Relaxed structures: BaSrBiTaO6

In BaSrBiTaO6, every Sr atom was replaced by Ca, Sn or Pb. Each began in the structure of BaSrBiTaO6, and the atoms and the lattice relaxed within its symmetry.

BaSrBiTaO6 (Cm), relaxed in LDA (VASP):
{"group": "Cm", "cell": {"a": 10.159, "b": 5.908, "c": 5.989, "beta": 124.83}, "sites": [["Ba", "2a", 0.2523, 0.5, 0.2592], ["Bi", "2a", 0.0003, 0, 0.9977], ["O", "2a", 0.2299, 0.5, 0.8097], ["O", "2a", 0.2763, 0, 0.169], ["O", "4b", 0.0523, 0.2554, 0.3374], ["O", "4b", 0.445, 0.2259, 0.682], ["Sr", "2a", 0.2473, 0, 0.7271], ["Ta", "2a", 0.4994, 0, 0.4985]]}

BaSrBiTaO6 (Cm), relaxed in r2SCAN+rVV10 (our DFT code):
{"group": "Cm", "cell": {"a": 10.27, "b": 5.958, "c": 6.037, "beta": 124.98}, "sites": [["Ba", "2a", 0.2503, 0.5, 0.2547], ["Bi", "2a", 0.4969, 0.5, 0.9929], ["O", "2a", 0.2318, 0.5, 0.8051], ["O", "2a", 0.2773, 0, 0.1754], ["O", "4b", 0.0491, 0.2565, 0.3355], ["O", "4b", 0.4503, 0.2253, 0.6885], ["Sr", "2a", 0.2464, 0, 0.728], ["Ta", "2a", 0.4985, 0, 0.496]]}

BaSrBiTaO6 (Cm), relaxed in SCAN+rVV10 (VASP):
{"group": "Cm", "cell": {"a": 10.285, "b": 5.951, "c": 6.044, "beta": 124.9}, "sites": [["Ba", "2a", 0.249, 0.5, 0.2533], ["Bi", "2a", 0.4938, 0.5, 0.9886], ["O", "2a", 0.2332, 0.5, 0.8071], ["O", "2a", 0.2795, 0, 0.177], ["O", "4b", 0.0504, 0.2572, 0.3382], ["O", "4b", 0.4505, 0.2256, 0.6889], ["Sr", "2a", 0.2453, 0, 0.7267], ["Ta", "2a", 0.4974, 0, 0.493]]}

BaSrBiTaO6 (Cm), relaxed in HSE06 (our DFT code):
{"group": "Cm", "cell": {"a": 10.303, "b": 5.975, "c": 6.034, "beta": 124.81}, "sites": [["Ba", "2a", 0.2488, 0.5, 0.2542], ["Bi", "2a", 0.4922, 0.5, 0.9869], ["O", "2a", 0.2337, 0.5, 0.8079], ["O", "2a", 0.2803, 0, 0.1786], ["O", "4b", 0.0505, 0.2582, 0.3378], ["O", "4b", 0.451, 0.2256, 0.6901], ["Sr", "2a", 0.2447, 0, 0.7237], ["Ta", "2a", 0.4973, 0, 0.493]]}

BaSrBiTaO6 (Cm), relaxed in LC-ωPBE+SOC (our DFT code):
{"group": "Cm", "cell": {"a": 10.31, "b": 5.931, "c": 6.056, "beta": 124.26}, "sites": [["Ba", "2a", 0.2455, 0.5, 0.249], ["Bi", "2a", 0.4837, 0.5, 0.9697], ["O", "2a", 0.2386, 0.5, 0.8114], ["O", "2a", 0.2853, 0, 0.1843], ["O", "4b", 0.0535, 0.26, 0.3464], ["O", "4b", 0.452, 0.2284, 0.6939], ["Sr", "2a", 0.2404, 0, 0.7192], ["Ta", "2a", 0.4952, 0, 0.4858]]}

BaSrBiTaO6 (Cm), relaxed in LC-ωPBE (VASP):
{"group": "Cm", "cell": {"a": 10.293, "b": 5.957, "c": 6.028, "beta": 124.89}, "sites": [["Ba", "2a", 0.2483, 0.5, 0.2522], ["Bi", "2a", 0.4921, 0.5, 0.9865], ["O", "2a", 0.2348, 0.5, 0.8046], ["O", "2a", 0.2795, 0, 0.1823], ["O", "4b", 0.0479, 0.2585, 0.3345], ["O", "4b", 0.4541, 0.2264, 0.6933], ["Sr", "2a", 0.2443, 0, 0.7259], ["Ta", "2a", 0.4971, 0, 0.4928]]}

BaCaBiTaO6 (Cm), unstable to distortion according to a learned potential, relaxed in PBEsol (our DFT code):
{"group": "Cm", "cell": {"a": 10.112, "b": 5.946, "c": 5.922, "beta": 124.71}, "sites": [["Ba", "2a", 0.2487, 0, 0.7405], ["Bi", "2a", 0.0033, 0, 0.0072], ["Ca", "2a", 0.2521, 0.5, 0.2869], ["O", "2a", 0.2162, 0.5, 0.8531], ["O", "2a", 0.2673, 0, 0.1866], ["O", "4b", 0.0637, 0.2827, 0.3168], ["O", "4b", 0.4414, 0.2539, 0.6436], ["Ta", "2a", 0.0022, 0.5, 0.5049]]}

BaCaBiTaO6 (Cm), unstable to distortion according to a learned potential, relaxed in r2SCAN+rVV10 (our DFT code):
{"group": "Cm", "cell": {"a": 10.144, "b": 5.94, "c": 5.941, "beta": 124.82}, "sites": [["Ba", "2a", 0.2502, 0, 0.7442], ["Bi", "2a", 0.0051, 0, 0.0101], ["Ca", "2a", 0.2528, 0.5, 0.2861], ["O", "2a", 0.2152, 0.5, 0.8509], ["O", "2a", 0.2656, 0, 0.1884], ["O", "4b", 0.0616, 0.2827, 0.3137], ["O", "4b", 0.4427, 0.2539, 0.6432], ["Ta", "2a", 0.0026, 0.5, 0.5063]]}

BaCaBiTaO6 (Cm), unstable to distortion according to a learned potential, relaxed in HSE06 (our DFT code):
{"group": "Cm", "cell": {"a": 10.207, "b": 5.95, "c": 5.944, "beta": 124.63}, "sites": [["Ba", "2a", 0.2517, 0, 0.7443], ["Bi", "2a", 0.0107, 0, 0.0162], ["Ca", "2a", 0.2537, 0.5, 0.2897], ["O", "2a", 0.2118, 0.5, 0.8469], ["O", "2a", 0.2637, 0, 0.1845], ["O", "4b", 0.061, 0.2818, 0.3133], ["O", "4b", 0.4412, 0.2515, 0.6411], ["Ta", "2a", 0.0039, 0.5, 0.5095]]}

BaSnBiTaO6 (Cm), relaxed in PBEsol (our DFT code):
{"group": "Cm", "cell": {"a": 10.042, "b": 5.984, "c": 6.309, "beta": 123.5}, "sites": [["Ba", "2a", 0.2615, 0.5, 0.2532], ["Bi", "2a", 0.4909, 0.5, 0.9587], ["O", "2a", 0.2268, 0.5, 0.8106], ["O", "2a", 0.2725, 0, 0.2921], ["O", "4b", 0.0441, 0.2637, 0.3345], ["O", "4b", 0.4503, 0.2353, 0.6917], ["Sn", "2a", 0.2459, 0, 0.6252], ["Ta", "2a", 0.0136, 0.5, 0.5077]]}

BaSnBiTaO6 (Cm), relaxed in r2SCAN+rVV10 (our DFT code):
{"group": "Cm", "cell": {"a": 9.982, "b": 5.982, "c": 6.365, "beta": 123.19}, "sites": [["Ba", "2a", 0.2593, 0.5, 0.2469], ["Bi", "2a", 0.4886, 0.5, 0.9491], ["O", "2a", 0.2284, 0.5, 0.8086], ["O", "2a", 0.2747, 0, 0.3], ["O", "4b", 0.0463, 0.2632, 0.3406], ["O", "4b", 0.4501, 0.2358, 0.6927], ["Sn", "2a", 0.2423, 0, 0.6207], ["Ta", "2a", 0.0139, 0.5, 0.5082]]}

BaSnBiTaO6 (Cm), relaxed in HSE06 (our DFT code):
{"group": "Cm", "cell": {"a": 9.982, "b": 5.993, "c": 6.473, "beta": 122.55}, "sites": [["Ba", "2a", 0.2612, 0.5, 0.2496], ["Bi", "2a", 0.4814, 0.5, 0.9341], ["O", "2a", 0.2288, 0.5, 0.8107], ["O", "2a", 0.2792, 0, 0.3093], ["O", "4b", 0.05, 0.2669, 0.3492], ["O", "4b", 0.4503, 0.2421, 0.6898], ["Sn", "2a", 0.2339, 0, 0.6052], ["Ta", "2a", 0.0148, 0.5, 0.5132]]}

BaPbBiTaO6 (Cm), relaxed in PBEsol (our DFT code):
{"group": "Cm", "cell": {"a": 10.192, "b": 5.938, "c": 6.128, "beta": 124.62}, "sites": [["Ba", "2a", 0.2537, 0.5, 0.2545], ["Bi", "2a", 0.4965, 0.5, 0.9847], ["O", "2a", 0.2283, 0.5, 0.81], ["O", "2a", 0.2771, 0, 0.1977], ["O", "4b", 0.0522, 0.2554, 0.3409], ["O", "4b", 0.4464, 0.2281, 0.6848], ["Pb", "2a", 0.2456, 0, 0.703], ["Ta", "2a", 0.0016, 0.5, 0.4989]]}

BaPbBiTaO6 (Cm), relaxed in LDA (VASP):
{"group": "Cm", "cell": {"a": 10.113, "b": 5.889, "c": 6.067, "beta": 124.58}, "sites": [["Ba", "2a", 0.2541, 0.5, 0.2566], ["Bi", "2a", 0.4988, 0.5, 0.9908], ["O", "2a", 0.2281, 0.5, 0.8109], ["O", "2a", 0.2769, 0, 0.1879], ["O", "4b", 0.0538, 0.2532, 0.3414], ["O", "4b", 0.4433, 0.2271, 0.6809], ["Pb", "2a", 0.2466, 0, 0.7091], ["Ta", "2a", 0.0013, 0.5, 0.5001]]}

BaPbBiTaO6 (Cm), relaxed in r2SCAN+rVV10 (our DFT code):
{"group": "Cm", "cell": {"a": 10.199, "b": 5.929, "c": 6.172, "beta": 124.62}, "sites": [["Ba", "2a", 0.2522, 0.5, 0.2491], ["Bi", "2a", 0.4935, 0.5, 0.9774], ["O", "2a", 0.2297, 0.5, 0.8081], ["O", "2a", 0.2782, 0, 0.2066], ["O", "4b", 0.052, 0.2549, 0.3435], ["O", "4b", 0.4487, 0.2287, 0.6884], ["Pb", "2a", 0.2435, 0, 0.6975], ["Ta", "2a", 0.0015, 0.5, 0.4975]]}

BaPbBiTaO6 (Cm), relaxed in SCAN+rVV10 (VASP):
{"group": "Cm", "cell": {"a": 10.193, "b": 5.924, "c": 6.198, "beta": 124.55}, "sites": [["Ba", "2a", 0.252, 0.5, 0.2471], ["Bi", "2a", 0.4916, 0.5, 0.972], ["O", "2a", 0.2298, 0.5, 0.8097], ["O", "2a", 0.2794, 0, 0.211], ["O", "4b", 0.0528, 0.2558, 0.3461], ["O", "4b", 0.4479, 0.2294, 0.6885], ["Pb", "2a", 0.2441, 0, 0.6955], ["Ta", "2a", 0.0018, 0.5, 0.4955]]}

BaPbBiTaO6 (Cm), relaxed in HSE06 (our DFT code) (doubtful: this method may have relaxed the cell to another structure than the given one):
{"group": "Cm", "cell": {"a": 10.17, "b": 6.016, "c": 6.358, "beta": 123.45}, "sites": [["Ba", "2a", 0.256, 0.5, 0.2438], ["Bi", "2a", 0.4858, 0.5, 0.9506], ["O", "2a", 0.2301, 0.5, 0.8024], ["O", "2a", 0.277, 0, 0.2944], ["O", "4b", 0.0405, 0.2678, 0.3343], ["O", "4b", 0.4624, 0.2403, 0.7025], ["Pb", "2a", 0.236, 0, 0.6295], ["Ta", "2a", 0.0092, 0.5, 0.5058]]}

BaCaBiTaO6 (Cm), held on the lattice of BaSrBiTaO6, relaxed in r2SCAN (our DFT code):
{"group": "Cm", "cell": {"a": 10.311, "b": 5.981, "c": 6.051, "beta": 124.93}, "sites": [["Ba", "2a", 0.2478, 0.5, 0.2528], ["Bi", "2a", 0.4875, 0.5, 0.9785], ["Ca", "2a", 0.2456, 0, 0.7078], ["O", "2a", 0.2364, 0.5, 0.8163], ["O", "2a", 0.2888, 0, 0.1558], ["O", "4b", 0.0593, 0.2495, 0.3625], ["O", "4b", 0.4395, 0.2187, 0.6872], ["Ta", "2a", 0.4964, 0, 0.4895]]}

BaCaBiTaO6 (Cm), held on the lattice of BaSrBiTaO6, relaxed in PBEsol (our DFT code):
{"group": "Cm", "cell": {"a": 10.239, "b": 5.957, "c": 6.021, "beta": 124.86}, "sites": [["Ba", "2a", 0.2501, 0.5, 0.2575], ["Bi", "2a", 0.4916, 0.5, 0.9861], ["Ca", "2a", 0.2467, 0, 0.7088], ["O", "2a", 0.2337, 0.5, 0.8159], ["O", "2a", 0.2864, 0, 0.1528], ["O", "4b", 0.0597, 0.2481, 0.3597], ["O", "4b", 0.4375, 0.2187, 0.6835], ["Ta", "2a", 0.4971, 0, 0.4925]]}

BaCaBiTaO6 (Cm), held on the lattice of BaSrBiTaO6, relaxed in r2SCAN+rVV10 (our DFT code):
{"group": "Cm", "cell": {"a": 10.269, "b": 5.958, "c": 6.037, "beta": 124.98}, "sites": [["Ba", "2a", 0.2485, 0.5, 0.2533], ["Bi", "2a", 0.4899, 0.5, 0.9819], ["Ca", "2a", 0.2459, 0, 0.7101], ["O", "2a", 0.2356, 0.5, 0.8146], ["O", "2a", 0.2873, 0, 0.1541], ["O", "4b", 0.0586, 0.2483, 0.3608], ["O", "4b", 0.4394, 0.2187, 0.6867], ["Ta", "2a", 0.4969, 0, 0.4909]]}

BaCaBiTaO6 (Cm), held on the lattice of BaSrBiTaO6, relaxed in HSE06 (our DFT code):
{"group": "Cm", "cell": {"a": 10.303, "b": 5.974, "c": 6.033, "beta": 124.8}, "sites": [["Ba", "2a", 0.247, 0.5, 0.2529], ["Bi", "2a", 0.4849, 0.5, 0.9748], ["Ca", "2a", 0.245, 0, 0.7057], ["O", "2a", 0.2377, 0.5, 0.8195], ["O", "2a", 0.2903, 0, 0.1574], ["O", "4b", 0.0603, 0.2511, 0.3636], ["O", "4b", 0.4394, 0.2196, 0.6872], ["Ta", "2a", 0.4958, 0, 0.488]]}
